Orthorhombic AuAg2Br3 from first principles

This crystal was modelled from AuCu2Cl3 (Cmc21; itself made from CuCl by substitution) by replacing Cu by Ag, then replacing Cl by Br.

Method
The geometry is from PBEsol (VASP, 450 eV cutoff) under symmetry constraints. Values from the machine-learned potential SevenNet-0 follow a separate relaxation.

Computing times, on virtual CPUs of a shared server
Method | k-points | One run
PBEsol (VASP) | 6×5×6 | 3.8 min on 2 CPUs
SevenNet-0 | n/a | under 1 s on 1 CPU
One run is the wall time to compute the 12-atom cell from scratch, at fixed geometry with those k-points, plus any analysis of its bands, orbitals and charges, which differs between methods.

A machine-learned potential finds that this structure, once disturbed, distorts and gains at least 55 meV per atom. The formation energy's elemental references include the Br2 molecule.

Structure
The crystal is orthorhombic (Cmcm). Its primitive cell in POSCAR format:
AuAg2Br3
1.0
4.339 0 0
0 0 5.8975
2.1695 -11.0946 0
Br Ag Au
6 4 2
Direct
0.2226 0.4792 0.5548
0.7774 0.9792 0.4452
0.8831 0.4792 0.2338
0.4387 0.9792 0.1226
0.5613 0.4792 0.8774
0.1169 0.9792 0.7662
0.3314 0.2288 0.3372
0.6686 0.7288 0.6628
0.3314 0.7296 0.3372
0.6686 0.2296 0.6628
0.002 0.9792 0.996
0.998 0.4792 0.004

Stability
At 0 K, SevenNet-0 finds it unstable, with imaginary vibration at the zone centre (down to 33i cm⁻¹).

Properties
Formation energy (eV/atom): PBEsol gives −0.268, SevenNet-0 gives −0.316
Volume per atom (Å³): PBEsol gives 23.66, SevenNet-0 gives 26.28

It has no band gap in PBEsol. Local-orbital vdW-DF-C09 in the program SIESTA disagrees on the formation energy, giving −0.457 eV/atom.